Tetragonal V3Zn3Ga2N2 from first principles

V3Zn3Ga2N2 was derived from V3Mn3Ga2N2 (P-4m2; itself made from Cr3GaN by substitution) by replacing Mn by Zn.

PBE: plane-wave DFT, gave the structure
PET-OMat-S: machine-learned potential, relaxed for itself

Computing times, on virtual CPUs of a shared Intel Xeon (Granite Rapids) server
Method | k-points | One run
PBE | 8×8×4 | 62 s on 2 CPUs
r2SCAN | 8×8×4 | 87 s on 1 CPU
PET-OMat-S | n/a | under 1 s on 1 CPU
One run is the wall time to compute the 10-atom cell from scratch, at fixed geometry with those k-points, plus any analysis of its bands, orbitals and charges, which differs between methods.

The cell's proportions changed by 33% as it relaxed. A machine-learned potential finds that this structure, once disturbed, distorts and gains at least 84 meV per atom. The density of states is a broadened average over interpolated bands, and can be 20% or more from the value at the Fermi level itself.

{"space_group": "P-4m2 (No. 115)", "abc_angstrom": [3.769, 3.769, 9.986], "angles": [90, 90, 90], "sites": [["N", "2f", 0.5, 0.5, 0.2035], ["V", "1b", 0.5, 0.5, 0], ["V", "2g", 0, 0.5, 0.1898], ["Zn", "2g", 0.5, 0, 0.3002], ["Zn", "1c", 0.5, 0.5, 0.5], ["Ga", "1a", 0, 0, 0], ["Ga", "1d", 0, 0, 0.5]]}

Formation energy (eV/atom): PBE gives −0.095, PET-OMat-S gives −0.123
Volume per atom (Å³): PBE gives 14.19, PET-OMat-S gives 14.07
Density of states at E_F (states/eV per atom): PBE gives 0.71

It has no band gap in PBE, and the states at the Fermi level are mainly V d.

At 0 K, PET-OMat-S finds it unstable against strain.